Relaxed structures: Al

In pure Al, every Al atom was replaced by Cu, Ag or Sn. Each began in the structure of Al, and the atoms and the lattice relaxed within its symmetry.

Sn (Fm-3m), relaxed in LDA (VASP):
{"group": "Fm-3m", "cell": {"a": 4.692}, "sites": [["Sn", "4a", 0, 0, 0]]}
